Relaxed structures: BaAu2GaSi

One point defect at a time was put into BaAu2GaSi: Si vacancy; Ga vacancy; Ba vacancy. The perfect cell has 30 atoms. Its lattice was held, and the atoms relaxed.

BaAu2GaSi (P4/nmm), relaxed in PBEsol:
{"group": "P4/nmm", "origin": 2, "cell": {"a": 4.527, "c": 10.371}, "sites": [["Au", "2a", 0.25, 0.75, 0], ["Au", "2c", 0.25, 0.25, 0.3653], ["Ba", "2c", 0.25, 0.25, 0.7523], ["Ga", "2b", 0.25, 0.75, 0.5], ["Si", "2c", 0.25, 0.25, 0.1231]]}

A neutral Si vacancy in BaAu2GaSi (P4/nmm), 30-atom cell, relaxed in r2SCAN:
{"group": "Cmm2", "cell": {"a": 6.468, "b": 19.403, "c": 10.475}, "sites": [["Au", "2a", 0, 0, 0.6522], ["Au", "2b", 0, 0.5, 0.4103], ["Au", "4c", 0.25, 0.25, 0.0082], ["Au", "4e", 0, 0.1674, 0.3645], ["Au", "4e", 0, 0.3365, 0.6262], ["Au", "8f", 0.2199, 0.0968, 0.981], ["Ba", "2a", 0, 0, 0.2333], ["Ba", "2b", 0, 0.5, 0.7649], ["Ba", "4e", 0, 0.1752, 0.7433], ["Ba", "4e", 0, 0.3441, 0.2477], ["Ga", "4c", 0.25, 0.25, 0.4907], ["Ga", "8f", 0.2246, 0.083, 0.5043], ["Si", "2a", 0, 0, 0.8903], ["Si", "4e", 0, 0.1772, 0.1338], ["Si", "4e", 0, 0.3351, 0.8781]]}

A neutral Si vacancy in BaAu2GaSi (P4/nmm), 30-atom cell, relaxed in PBEsol:
{"group": "Cmm2", "cell": {"a": 6.403, "b": 19.207, "c": 10.371}, "sites": [["Au", "2a", 0, 0, 0.6518], ["Au", "2b", 0, 0.5, 0.4064], ["Au", "4c", 0.25, 0.25, 0.005], ["Au", "4e", 0, 0.1674, 0.3642], ["Au", "4e", 0, 0.3362, 0.6283], ["Au", "8f", 0.2228, 0.0959, 0.9829], ["Ba", "2a", 0, 0, 0.235], ["Ba", "2b", 0, 0.5, 0.7642], ["Ba", "4e", 0, 0.1742, 0.7438], ["Ba", "4e", 0, 0.3435, 0.2478], ["Ga", "4c", 0.25, 0.25, 0.4923], ["Ga", "8f", 0.2271, 0.0833, 0.5047], ["Si", "2a", 0, 0, 0.8897], ["Si", "4e", 0, 0.1764, 0.1326], ["Si", "4e", 0, 0.3342, 0.8757]]}

A neutral Ga vacancy in BaAu2GaSi (P4/nmm), 30-atom cell, relaxed in r2SCAN:
{"group": "C222", "cell": {"a": 6.468, "b": 19.403, "c": 10.475}, "sites": [["Au", "2a", 0, 0, 0], ["Au", "2b", 0, 0.5, 0], ["Au", "4g", 0, 0.1624, 0], ["Au", "4g", 0, 0.3386, 0], ["Au", "4k", 0.25, 0.25, 0.6461], ["Au", "8l", 0.2374, 0.4108, 0.3682], ["Ba", "4k", 0.25, 0.25, 0.2382], ["Ba", "8l", 0.2412, 0.0811, 0.7425], ["Ga", "2c", 0, 0.5, 0.5], ["Ga", "4h", 0, 0.1696, 0.5], ["Ga", "4h", 0, 0.3239, 0.5], ["Si", "4k", 0.25, 0.25, 0.8849], ["Si", "8l", 0.249, 0.4196, 0.1247]]}

A neutral Ga vacancy in BaAu2GaSi (P4/nmm), 30-atom cell, relaxed in PBEsol:
{"group": "C222", "cell": {"a": 6.403, "b": 19.207, "c": 10.371}, "sites": [["Au", "2a", 0, 0, 0], ["Au", "2b", 0, 0.5, 0], ["Au", "4g", 0, 0.1628, 0], ["Au", "4g", 0, 0.3381, 0], ["Au", "4k", 0.25, 0.25, 0.6452], ["Au", "8l", 0.2398, 0.4118, 0.368], ["Ba", "4k", 0.25, 0.25, 0.2402], ["Ba", "8l", 0.2417, 0.0811, 0.7427], ["Ga", "2c", 0, 0.5, 0.5], ["Ga", "4h", 0, 0.1689, 0.5], ["Ga", "4h", 0, 0.3254, 0.5], ["Si", "4k", 0.25, 0.25, 0.8844], ["Si", "8l", 0.2493, 0.4194, 0.1253]]}

A neutral Ba vacancy in BaAu2GaSi (P4/nmm), 30-atom cell, relaxed in r2SCAN:
{"group": "Cmm2", "cell": {"a": 6.468, "b": 19.403, "c": 10.475}, "sites": [["Au", "2a", 0, 0, 0.644], ["Au", "2b", 0, 0.5, 0.3581], ["Au", "4c", 0.25, 0.25, 0.0015], ["Au", "4e", 0, 0.1644, 0.3696], ["Au", "4e", 0, 0.335, 0.6344], ["Au", "8f", 0.2346, 0.4197, 0.9921], ["Ba", "2a", 0, 0, 0.2456], ["Ba", "4e", 0, 0.1658, 0.7516], ["Ba", "4e", 0, 0.3325, 0.2485], ["Ga", "4c", 0.25, 0.25, 0.5011], ["Ga", "8f", 0.238, 0.4223, 0.508], ["Si", "2a", 0, 0, 0.8826], ["Si", "2b", 0, 0.5, 0.1204], ["Si", "4e", 0, 0.1651, 0.1164], ["Si", "4e", 0, 0.3331, 0.8751]]}

A neutral Ba vacancy in BaAu2GaSi (P4/nmm), 30-atom cell, relaxed in PBEsol:
{"group": "Cmm2", "cell": {"a": 6.403, "b": 19.207, "c": 10.371}, "sites": [["Au", "2a", 0, 0, 0.644], ["Au", "2b", 0, 0.5, 0.3597], ["Au", "4c", 0.25, 0.25, 0.0011], ["Au", "4e", 0, 0.1646, 0.3668], ["Au", "4e", 0, 0.3346, 0.6352], ["Au", "8f", 0.2372, 0.4191, 0.9936], ["Ba", "2a", 0, 0, 0.2463], ["Ba", "4e", 0, 0.1662, 0.7514], ["Ba", "4e", 0, 0.3326, 0.2489], ["Ga", "4c", 0.25, 0.25, 0.5001], ["Ga", "8f", 0.2412, 0.421, 0.5067], ["Si", "2a", 0, 0, 0.8819], ["Si", "2b", 0, 0.5, 0.1216], ["Si", "4e", 0, 0.1647, 0.1178], ["Si", "4e", 0, 0.333, 0.8752]]}
